Relaxed structures: InGa2P2As

Hydrostatic pressure was applied to InGa2P2As. The atoms and the lattice relaxed at each pressure.

InGa2P2As (I-4m2), relaxed in LDA (GPAW):
{"group": "I-4m2", "cell": {"a": 3.975, "c": 16.907}, "sites": [["As", "2c", 0, 0.5, 0.25], ["Ga", "4e", 0, 0, 0.1669], ["In", "2b", 0, 0, 0.5], ["P", "4f", 0, 0.5, 0.5897]]}

InGa2P2As (I-4m2), relaxed in vdW-DF3-opt2 (Quantum ESPRESSO):
{"group": "I-4m2", "cell": {"a": 4.023, "c": 17.142}, "sites": [["As", "2c", 0, 0.5, 0.25], ["Ga", "4e", 0, 0, 0.1669], ["In", "2b", 0, 0, 0.5], ["P", "4f", 0, 0.5, 0.5905]]}

InGa2P2As (I-4m2), at 1.5 GPa, relaxed in LDA (GPAW):
{"group": "I-4m2", "cell": {"a": 3.951, "c": 16.809}, "sites": [["As", "2c", 0, 0.5, 0.25], ["Ga", "4e", 0, 0, 0.1669], ["In", "2b", 0, 0, 0.5], ["P", "4f", 0, 0.5, 0.5897]]}

InGa2P2As (I-4m2), at 1.5 GPa, relaxed in vdW-DF3-opt2 (Quantum ESPRESSO):
{"group": "I-4m2", "cell": {"a": 3.994, "c": 17.028}, "sites": [["As", "2c", 0, 0.5, 0.25], ["Ga", "4e", 0, 0, 0.1669], ["In", "2b", 0, 0, 0.5], ["P", "4f", 0, 0.5, 0.5906]]}

InGa2P2As (I-4m2), at 3 GPa, relaxed in r2SCAN (VASP):
{"group": "I-4m2", "cell": {"a": 3.955, "c": 16.886}, "sites": [["As", "2c", 0, 0.5, 0.25], ["Ga", "4e", 0, 0, 0.1672], ["In", "2b", 0, 0, 0.5], ["P", "4f", 0, 0.5, 0.5909]]}

InGa2P2As (I-4m2), at 3 GPa, relaxed in PBEsol (Quantum ESPRESSO):
{"group": "I-4m2", "cell": {"a": 3.944, "c": 16.813}, "sites": [["As", "2c", 0, 0.5, 0.25], ["Ga", "4e", 0, 0, 0.1668], ["In", "2b", 0, 0, 0.5], ["P", "4f", 0, 0.5, 0.5907]]}

InGa2P2As (I-4m2), at 3 GPa, relaxed in LDA (GPAW):
{"group": "I-4m2", "cell": {"a": 3.929, "c": 16.717}, "sites": [["As", "2c", 0, 0.5, 0.25], ["Ga", "4e", 0, 0, 0.1669], ["In", "2b", 0, 0, 0.5], ["P", "4f", 0, 0.5, 0.5898]]}

InGa2P2As (I-4m2), at 3 GPa, relaxed in vdW-DF3-opt2 (Quantum ESPRESSO):
{"group": "I-4m2", "cell": {"a": 3.968, "c": 16.924}, "sites": [["As", "2c", 0, 0.5, 0.25], ["Ga", "4e", 0, 0, 0.1669], ["In", "2b", 0, 0, 0.5], ["P", "4f", 0, 0.5, 0.5907]]}

InGa2P2As (I-4m2), at 6 GPa, relaxed in r2SCAN (VASP):
{"group": "I-4m2", "cell": {"a": 3.913, "c": 16.715}, "sites": [["As", "2c", 0, 0.5, 0.25], ["Ga", "4e", 0, 0, 0.1671], ["In", "2b", 0, 0, 0.5], ["P", "4f", 0, 0.5, 0.5911]]}

InGa2P2As (I-4m2), at 6 GPa, relaxed in PBEsol (Quantum ESPRESSO):
{"group": "I-4m2", "cell": {"a": 3.901, "c": 16.641}, "sites": [["As", "2c", 0, 0.5, 0.25], ["Ga", "4e", 0, 0, 0.1668], ["In", "2b", 0, 0, 0.5], ["P", "4f", 0, 0.5, 0.5909]]}

InGa2P2As (I-4m2), at 6 GPa, relaxed in LDA (GPAW):
{"group": "I-4m2", "cell": {"a": 3.889, "c": 16.553}, "sites": [["As", "2c", 0, 0.5, 0.25], ["Ga", "4e", 0, 0, 0.1669], ["In", "2b", 0, 0, 0.5], ["P", "4f", 0, 0.5, 0.5899]]}

InGa2P2As (I-4m2), at 6 GPa, relaxed in vdW-DF3-opt2 (Quantum ESPRESSO):
{"group": "I-4m2", "cell": {"a": 3.923, "c": 16.741}, "sites": [["As", "2c", 0, 0.5, 0.25], ["Ga", "4e", 0, 0, 0.1669], ["In", "2b", 0, 0, 0.5], ["P", "4f", 0, 0.5, 0.5909]]}
